Relaxed structures: Hf2Ti4C3N3

One point defect at a time was put into Hf2Ti4C3N3: C vacancy (site 2 of 3); Ti vacancy (site 1 of 2). The perfect cell has 36 atoms. Its lattice was held, and the atoms relaxed.

Hf2Ti4C3N3 (C2), relaxed in r2SCAN:
{"group": "C2", "cell": {"a": 5.387, "b": 9.31, "c": 5.388, "beta": 109.51}, "sites": [["C", "2a", 0, 0.7441, 0], ["C", "2b", 0, 0.2436, 0.5], ["C", "2b", 0, 0.9162, 0.5], ["Hf", "4c", 0.2477, 0.4163, 0.751], ["N", "2a", 0, 0.0881, 0], ["N", "2a", 0, 0.4152, 0], ["N", "2b", 0, 0.5892, 0.5], ["Ti", "4c", 0.2444, 0.085, 0.7481], ["Ti", "4c", 0.2449, 0.7505, 0.7471]]}

Hf2Ti4C3N3 (C2), relaxed in PBE:
{"group": "C2", "cell": {"a": 5.403, "b": 9.337, "c": 5.404, "beta": 109.5}, "sites": [["C", "2a", 0, 0.7438, 0], ["C", "2b", 0, 0.2434, 0.5], ["C", "2b", 0, 0.9163, 0.5], ["Hf", "4c", 0.2476, 0.4165, 0.7511], ["N", "2a", 0, 0.0885, 0], ["N", "2a", 0, 0.4152, 0], ["N", "2b", 0, 0.5895, 0.5], ["Ti", "4c", 0.2444, 0.0848, 0.7482], ["Ti", "4c", 0.245, 0.7504, 0.747]]}

A neutral C vacancy (site 2 of 3) in Hf2Ti4C3N3 (C2), 36-atom cell, relaxed in r2SCAN:
35
Lattice="0.896 -4.6549 5.0787 0.896 4.6549 5.0787 -7.1841 0 5.0815" pbc="T T T"
C -0.901 -0.776 2.542
Ti -0.004 -2.327 3.791
Hf -2.713 -0.78 3.815
Ti -0.022 0.796 3.793
C -1.797 -2.385 5.08
N -4.502 -0.781 5.057
N -1.797 0.821 5.08
Hf -6.269 -0.776 6.344
Hf -0.882 -0.78 6.345
Ti -0.879 -3.847 6.39
Ti -3.591 -2.327 6.368
Ti -3.573 0.796 6.366
Ti -0.871 2.315 6.399
N -2.708 -3.836 7.624
C -5.389 -2.419 7.62
C 0.013 -2.37 7.621
C -2.694 -0.776 7.618
N -5.389 0.849 7.62
N 0.009 0.819 7.614
C -2.711 2.285 7.617
Ti -1.828 -2.34 8.839
Ti -1.82 0.808 8.848
Ti -4.441 -3.798 8.95
Hf -4.509 -0.776 8.897
Hf 0.828 -0.772 8.941
Ti -4.441 2.239 8.951
N -6.274 -3.834 10.159
C -3.602 -2.378 10.168
N -6.277 -0.781 10.184
N -0.901 -0.785 10.158
N -3.609 0.821 10.16
C -6.281 2.277 10.151
Ti -5.442 -2.416 11.369
Hf -2.631 -0.772 11.375
Ti -5.442 0.857 11.37

A neutral C vacancy (site 2 of 3) in Hf2Ti4C3N3 (C2), 36-atom cell, relaxed in PBE:
35
Lattice="0.899 -4.6686 5.0943 0.899 4.6686 5.0943 -7.2053 0 5.0966" pbc="T T T"
C -0.903 -0.777 2.55
Ti -0.003 -2.336 3.803
Hf -2.721 -0.782 3.826
Ti -0.023 0.798 3.806
C -1.802 -2.395 5.095
N -4.517 -0.783 5.07
N -1.802 0.827 5.095
Ti -0.883 -3.86 6.408
Ti -3.601 -2.336 6.387
Hf -6.287 -0.777 6.363
Hf -0.883 -0.782 6.364
Ti -3.582 0.798 6.385
Ti -0.874 2.321 6.418
N -2.715 -3.844 7.648
C -5.405 -2.429 7.643
C 0.012 -2.38 7.644
C -2.702 -0.777 7.64
N 0.01 0.824 7.636
N -5.405 0.856 7.643
C -2.718 2.288 7.641
Ti -1.832 -2.347 8.866
Hf -4.523 -0.777 8.924
Ti -1.823 0.809 8.876
Ti -4.453 -3.808 8.977
Hf 0.832 -0.773 8.968
Ti -4.452 2.243 8.978
N -6.292 -3.843 10.19
C -3.612 -2.387 10.2
N -6.293 -0.783 10.217
N -0.903 -0.786 10.189
N -3.619 0.826 10.191
C -6.299 2.282 10.181
Ti -5.459 -2.425 11.403
Hf -2.639 -0.773 11.411
Ti -5.459 0.861 11.404

A neutral Ti vacancy (site 1 of 2) in Hf2Ti4C3N3 (C2), 36-atom cell, relaxed in r2SCAN:
35
Lattice="0.896 -4.6549 5.0787 0.896 4.6549 5.0787 -7.1841 0 5.0815" pbc="T T T"
C -0.946 -0.7 2.483
Hf -2.682 -0.794 3.795
Ti -0.038 0.777 3.783
C -1.898 -2.414 5.117
N -4.494 -0.796 5.083
N -1.799 0.809 5.056
C 0.893 2.287 5.094
Ti -0.86 -3.839 6.293
Hf -0.868 -0.82 6.263
Ti -3.576 -2.345 6.361
Hf -6.277 -0.808 6.408
Ti -3.564 0.766 6.357
Ti -0.828 2.32 6.409
N -0.062 0.762 7.543
N -2.701 -3.832 7.628
C -5.297 -2.411 7.593
C 0.001 -2.373 7.605
C -2.695 -0.784 7.615
N -5.393 0.822 7.642
C -2.687 2.26 7.611
Ti -1.814 -2.32 8.848
Ti -4.559 -3.84 8.9
Hf -4.544 -0.791 8.921
Hf 0.878 -0.693 8.895
Ti -1.772 0.803 8.856
Ti -4.524 2.333 8.907
N -0.908 -0.772 10.136
N -6.225 -3.887 10.226
C -3.598 -2.386 10.164
N -3.601 0.812 10.158
N -6.212 -0.689 10.257
Ti -5.412 -2.331 11.409
Hf -2.681 -0.77 11.423
Ti -5.393 0.812 11.489
C -4.488 -0.773 12.721

A neutral Ti vacancy (site 1 of 2) in Hf2Ti4C3N3 (C2), 36-atom cell, relaxed in PBE:
35
Lattice="0.899 -4.6686 5.0943 0.899 4.6686 5.0943 -7.2053 0 5.0966" pbc="T T T"
C -0.945 -0.706 2.495
Hf -2.693 -0.795 3.808
Ti -0.037 0.778 3.796
C -1.899 -2.424 5.131
N -4.508 -0.797 5.098
N -1.804 0.816 5.073
C 0.896 2.292 5.108
Ti -0.866 -3.852 6.316
Hf -0.872 -0.82 6.285
Ti -3.586 -2.351 6.38
Hf -6.294 -0.809 6.424
Ti -3.575 0.768 6.376
Ti -0.833 2.326 6.427
C -5.316 -2.42 7.616
C 0.001 -2.381 7.629
C -2.702 -0.786 7.638
N -0.059 0.772 7.569
C -2.696 2.265 7.635
N -2.708 -3.841 7.65
N -5.409 0.827 7.663
Ti -4.569 -3.855 8.928
Ti -1.818 -2.327 8.876
Hf -4.555 -0.792 8.948
Hf 0.881 -0.697 8.922
Ti -1.78 0.802 8.883
Ti -4.536 2.34 8.931
C -3.608 -2.397 10.195
N -0.91 -0.775 10.169
N -3.612 0.818 10.189
N -6.246 -3.891 10.254
N -6.233 -0.696 10.284
Ti -5.427 -2.338 11.444
Hf -2.688 -0.772 11.457
Ti -5.406 0.814 11.522
C -4.501 -0.776 12.758
